Relaxed structures: YRuSn2

Films of YRuSn2 with (001) faces were cut to different thicknesses. Each has the bulk's composition, and bare surfaces. Indices refer to the conventional cell of the ordered crystal (Cmcm). The in-plane lattice was held at the bulk's, and all atoms relaxed.

YRuSn2 (Cmcm), relaxed in PBEsol (VASP):
{"group": "Cmcm", "cell": {"a": 4.308, "b": 10.622, "c": 7.381}, "sites": [["Ru", "4c", 0, 0.2094, 0.25], ["Sn", "8f", 0, 0.3593, 0.5457], ["Y", "4c", 0, 0.0717, 0.75]]}

The (001) surface of YRuSn2 (Cmcm), 3.7 Å film, relaxed in r2SCAN (VASP):
4
Lattice="5.7824 0.0058 0 -1.6307 4.019 0 0 0 16.0081" pbc="T T F"
Sn 0.648 2.603 6.502
Ru 1.881 0.763 8.004
Y 3.503 3.762 8.004
Sn 0.648 2.603 9.507

The (001) surface of YRuSn2 (Cmcm), 3.7 Å film, relaxed in PBEsol (VASP):
4
Lattice="5.7321 0.0012 0 -1.6197 3.992 0 0 0 16.0081" pbc="T T F"
Sn 0.633 2.582 6.501
Ru 1.873 0.76 8.004
Y 3.476 3.735 8.004
Sn 0.633 2.582 9.507

The (001) surface of YRuSn2 (Cmcm), 7.4 Å film, relaxed in r2SCAN (VASP):
8
Lattice="5.7824 0.0058 0 -1.6307 4.019 0 0 0 19.6884" pbc="T T F"
Sn 0.792 2.662 6.538
Ru 2.087 0.847 7.956
Y 3.504 3.762 7.99
Sn 0.59 2.58 9.528
Sn 3.562 1.445 10.16
Y 0.648 0.263 11.699
Ru 2.065 3.178 11.732
Sn 3.36 1.363 13.151

The (001) surface of YRuSn2 (Cmcm), 7.4 Å film, relaxed in PBEsol (VASP):
8
Lattice="5.7321 0.0012 0 -1.6197 3.992 0 0 0 19.6884" pbc="T T F"
Sn 0.743 2.626 6.552
Ru 2.058 0.835 7.973
Y 3.456 3.727 8.013
Sn 0.579 2.56 9.529
Sn 3.533 1.434 10.16
Y 0.656 0.266 11.675
Ru 2.055 3.158 11.716
Sn 3.369 1.367 13.136

The (001) surface of YRuSn2 (Cmcm), 11.0 Å film, relaxed in r2SCAN (VASP):
12
Lattice="5.7824 0.0058 0 -1.6307 4.019 0 0 0 23.3688" pbc="T T F"
Sn 0.759 2.648 6.503
Ru 2.037 0.827 7.918
Y 3.458 3.743 7.994
Sn 0.544 2.561 9.49
Sn 3.501 1.421 10.148
Y 0.651 0.264 11.684
Ru 2.037 3.167 11.684
Sn 3.501 1.421 13.22
Sn 0.544 2.561 13.879
Y 3.458 3.743 15.375
Ru 2.037 0.827 15.451
Sn 0.759 2.648 16.866

The (001) surface of YRuSn2 (Cmcm), 11.0 Å film, relaxed in PBEsol (VASP):
12
Lattice="5.7321 0.0012 0 -1.6197 3.992 0 0 0 23.3688" pbc="T T F"
Sn 0.701 2.609 6.54
Ru 2.03 0.824 7.952
Y 3.413 3.709 8.026
Sn 0.546 2.546 9.511
Sn 3.494 1.418 10.163
Y 0.663 0.269 11.684
Ru 2.035 3.15 11.684
Sn 3.494 1.418 13.206
Sn 0.546 2.546 13.858
Y 3.413 3.709 15.343
Ru 2.03 0.824 15.416
Sn 0.701 2.609 16.829

The (001) surface of YRuSn2 (Cmcm), 14.7 Å film, relaxed in r2SCAN (VASP):
16
Lattice="5.7824 0.0058 0 -1.6307 4.019 0 0 0 27.0491" pbc="T T F"
Sn 0.792 2.661 6.47
Ru 2.068 0.839 7.879
Y 3.497 3.759 7.96
Sn 0.575 2.573 9.459
Sn 3.532 1.433 10.11
Ru 2.069 3.18 11.644
Y 0.697 0.283 11.681
Sn 3.553 1.441 13.176
Sn 0.599 2.583 13.873
Ru 2.083 0.845 15.406
Y 3.455 3.742 15.369
Sn 0.619 2.592 16.939
Sn 3.577 1.451 17.59
Y 0.655 0.266 19.089
Ru 2.084 3.186 19.17
Sn 3.36 1.363 20.579

The (001) surface of YRuSn2 (Cmcm), 14.7 Å film, relaxed in PBEsol (VASP):
16
Lattice="5.7321 0.0012 0 -1.6197 3.992 0 0 0 27.0491" pbc="T T F"
Sn 0.731 2.621 6.527
Ru 2.051 0.832 7.935
Y 3.442 3.721 8.016
Sn 0.566 2.554 9.5
Sn 3.514 1.426 10.148
Y 0.696 0.282 11.696
Ru 2.054 3.158 11.665
Sn 3.532 1.433 13.185
Sn 0.581 2.56 13.864
Ru 2.059 0.835 15.384
Y 3.416 3.711 15.353
Sn 0.598 2.567 16.901
Sn 3.547 1.439 17.549
Y 0.67 0.272 19.033
Ru 2.062 3.161 19.114
Sn 3.381 1.372 20.522
